Relaxed structures: Sn2Ge2SeTe3

Biaxial strain was applied to a sheet of Sn2Ge2SeTe3 in its plane. Positive strain is tensile. Only the atoms relaxed in the strained cells.

A sheet of Sn2Ge2SeTe3, relaxed in rev-vdW-DF2 (VASP):
8
Lattice="4.2993 0 0 0 4.5142 0 0 0 21.8418" pbc="T T F"
Te 2.15 0.111 6.454
Sn 0 2.474 6.593
Se 0 2.346 9.324
Sn 2.15 0.421 9.42
Te 2.15 2.243 12.51
Ge 0 4.107 12.567
Ge 2.15 1.856 15.22
Te 0 4.5 15.299

A sheet of Sn2Ge2SeTe3, -0.8% biaxial strain in its plane, relaxed in rev-vdW-DF2 (VASP):
8
Lattice="4.2649 0 0 0 4.4781 0 0 0 21.8418" pbc="T T F"
Te 2.132 0.131 6.424
Sn 0 2.453 6.586
Se 0 2.351 9.319
Sn 2.132 0.403 9.401
Te 2.132 2.206 12.504
Ge 0 4.078 12.599
Ge 2.132 1.845 15.219
Te 0 4.445 15.334

A sheet of Sn2Ge2SeTe3, +0.8% biaxial strain in its plane, relaxed in rev-vdW-DF2 (VASP):
8
Lattice="4.3337 0 0 0 4.5503 0 0 0 21.8418" pbc="T T F"
Te 2.167 0.09 6.487
Sn 0 2.498 6.605
Se 0 2.341 9.334
Sn 2.167 0.437 9.442
Te 2.167 2.28 12.514
Ge 0 4.134 12.529
Ge 2.167 1.866 15.219
Te 0 0.004 15.257

A sheet of Sn2Ge2SeTe3, +1.6% biaxial strain in its plane, relaxed in rev-vdW-DF2 (VASP):
8
Lattice="4.3681 0 0 0 4.5864 0 0 0 21.8418" pbc="T T F"
Te 2.184 0.067 6.511
Sn 0 2.521 6.611
Se 0 2.336 9.336
Sn 2.184 0.452 9.456
Te 2.184 2.319 12.518
Ge 0 4.163 12.507
Te 0 0.025 15.23
Ge 2.184 1.877 15.217
